Relaxed structures: BaAl4

One point defect at a time was put into BaAl4: Al vacancy (4-fold site); Ba vacancy; Al interstitial. The perfect cell has 25 atoms. Its lattice was held, and the atoms relaxed.

A neutral Al vacancy (4-fold site) in BaAl4 (I4/mmm), 25-atom cell, relaxed in PBEsol (GPAW):
{"group": "I-4", "cell": {"a": 10.124, "c": 11.244}, "sites": [["Al", "2d", 0, 0.5, 0.75], ["Al", "4e", 0, 0, 0.1193], ["Al", "8g", 0.0941, 0.7937, 0.7496], ["Al", "8g", 0.0985, 0.3, 0.3697], ["Al", "8g", 0.0995, 0.3048, 0.6102], ["Al", "8g", 0.1064, 0.8055, 0.2509], ["Ba", "2b", 0, 0, 0.5], ["Ba", "8g", 0.1009, 0.2989, 0.0072]]}

A neutral Ba vacancy in BaAl4 (I4/mmm), 25-atom cell, relaxed in PBEsol (GPAW):
{"group": "I4/m", "cell": {"a": 10.124, "c": 11.244}, "sites": [["Al", "4d", 0, 0.5, 0.25], ["Al", "4e", 0, 0, 0.3833], ["Al", "16i", 0.0982, 0.2949, 0.1169], ["Al", "16i", 0.0999, 0.8001, 0.251], ["Ba", "8h", 0.0995, 0.3011, 0.5]]}

A neutral Al interstitial in BaAl4 (I4/mmm), 25-atom cell, relaxed in PBEsol (GPAW):
26
Lattice="-6.7912 -2.2637 -5.622 2.2637 -6.7912 5.622 -2.2637 6.7912 5.622" pbc="T T T"
Al -7.035 0.16 -2.555
Al -4.59 -2.191 -2.54
Al -2.371 -2.283 -1.221
Ba -4.762 -4.478 0.16
Ba -4.774 0.032 0.158
Al -2.673 -6.837 1.429
Al -2.295 -2.108 1.441
Al -2.404 2.118 1.436
Al -7.137 2.497 1.435
Al -0.244 -0.066 2.134
Al -4.535 -2.168 2.843
Al -7.087 0.252 2.841
Al -2.484 -4.485 2.87
Al -4.766 2.309 2.869
Al -0.22 -2.461 3.106
Al -2.678 0.047 3.09
Al -0.294 -4.645 4.416
Al -4.699 -4.388 4.383
Al -4.889 0.103 4.396
Al -0.232 0.036 4.623
Ba -2.491 -2.224 5.771
Ba -2.49 2.295 5.768
Al -0.227 0.038 7.237
Al -0.176 -2.442 8.462
Al -2.704 -0.026 8.46
Ba -0.218 0.042 10.551
